Relaxed structures: HgZn5S6

One point defect at a time was put into HgZn5S6: Hg-on-Zn antisite (site 4 of 5); S interstitial. The perfect cell has 48 atoms. Its lattice was held, and the atoms relaxed.

HgZn5S6 (P3m1), relaxed in PBEsol:
{"group": "P3m1", "cell": {"a": 3.832, "c": 18.999}, "sites": [["Hg", "1c", "2/3", "1/3", 0.1613], ["S", "1a", 0, 0, 0.3828], ["S", "1a", 0, 0, 0.8682], ["S", "1b", "1/3", "2/3", 0.2221], ["S", "1b", "1/3", "2/3", 0.545], ["S", "1c", "2/3", "1/3", 0.0301], ["S", "1c", "2/3", "1/3", 0.7065], ["Zn", "1a", 0, 0, 0.505], ["Zn", "1a", 0, 0, 0.9905], ["Zn", "1b", "1/3", "2/3", 0.3433], ["Zn", "1b", "1/3", "2/3", 0.6669], ["Zn", "1c", "2/3", "1/3", 0.8284]]}

A neutral Hg-on-Zn antisite (site 4 of 5) in HgZn5S6 (P3m1), 48-atom cell, relaxed in PBEsol:
{"group": "P3m1", "cell": {"a": 7.664, "c": 18.999}, "sites": [["Hg", "1a", 0, 0, 0.5025], ["Hg", "1c", "2/3", "1/3", 0.1557], ["Hg", "3d", 0.1665, 0.333, 0.162], ["S", "1a", 0, 0, 0.3715], ["S", "1a", 0, 0, 0.8684], ["S", "1b", "1/3", "2/3", 0.2224], ["S", "1b", "1/3", "2/3", 0.5447], ["S", "1c", "2/3", "1/3", 0.0266], ["S", "1c", "2/3", "1/3", 0.7107], ["S", "3d", 0.0017, 0.5008, 0.8688], ["S", "3d", 0.1665, 0.333, 0.0306], ["S", "3d", 0.1669, 0.3338, 0.7071], ["S", "3d", 0.339, 0.1695, 0.2199], ["S", "3d", 0.3521, 0.176, 0.5488], ["S", "3d", 0.5001, 0.0002, 0.3828], ["Zn", "1a", 0, 0, 0.9907], ["Zn", "1b", "1/3", "2/3", 0.3434], ["Zn", "1b", "1/3", "2/3", 0.6669], ["Zn", "1c", "2/3", "1/3", 0.8317], ["Zn", "3d", 0.0005, 0.5002, 0.505], ["Zn", "3d", 0.0031, 0.5016, 0.9906], ["Zn", "3d", 0.1667, 0.3334, 0.8288], ["Zn", "3d", 0.3359, 0.168, 0.6698], ["Zn", "3d", 0.3389, 0.1695, 0.3408]]}

A neutral S interstitial in HgZn5S6 (P3m1), 48-atom cell, relaxed in PBEsol:
49
Lattice="3.8322 -6.6375 0 -7.6644 0 0 0 0 -18.9986" pbc="T T T"
Zn -3.742 -6.484 -18.733
Zn -5.717 -3.271 -18.73
Zn -0.138 -6.529 -18.56
Zn -1.932 -3.322 -18.647
S -3.828 -6.585 -16.401
S -5.743 -3.288 -16.404
S -0.056 -6.594 -16.276
S -1.916 -3.299 -16.339
Zn -1.921 -1.062 -15.673
Zn -3.84 -4.391 -15.627
Zn 0.011 -4.372 -15.611
Zn -5.794 -1.095 -15.611
S -1.892 -1.064 -13.368
S -3.814 -4.387 -13.331
S 0.026 -4.384 -13.312
S -5.743 -1.081 -13.316
Zn -1.897 -5.498 -12.614
Zn 1.943 -5.505 -12.609
Zn -3.799 -2.168 -12.624
Zn 0 -2.171 -12.595
S -1.879 -5.503 -10.31
S 1.977 -5.509 -10.311
S -3.762 -2.161 -10.324
S 0.022 -2.176 -10.3
Zn -5.693 -3.272 -9.673
Zn 0.043 -6.584 -9.576
Zn -3.773 -6.611 -9.537
Zn -1.876 -3.307 -9.546
S -5.65 -3.262 -7.387
S 0.069 -6.573 -7.27
S -3.749 -6.629 -7.22
S -1.848 -3.323 -7.237
Zn 1.981 -5.437 -6.616
Zn -3.773 -2.177 -6.601
Zn 0.121 -2.246 -6.546
Zn -1.833 -5.516 -6.42
S 2.113 -5.132 -4.326
S 0.072 -2.769 -4.279
S -3.742 -1.929 -4.349
S -1.897 -5.722 -4.093
Hg -1.14 -0.766 -4.066
Hg -3.401 -4.03 -3.14
Hg -5.877 -1.48 -3.026
Hg 0.158 -5.304 -2.745
S -2.678 -1.127 -1.973
S -3.802 -4.325 -0.584
S -5.773 -1.069 -0.516
S 0.001 -4.374 -0.416
S -1.922 -0.991 -0.02
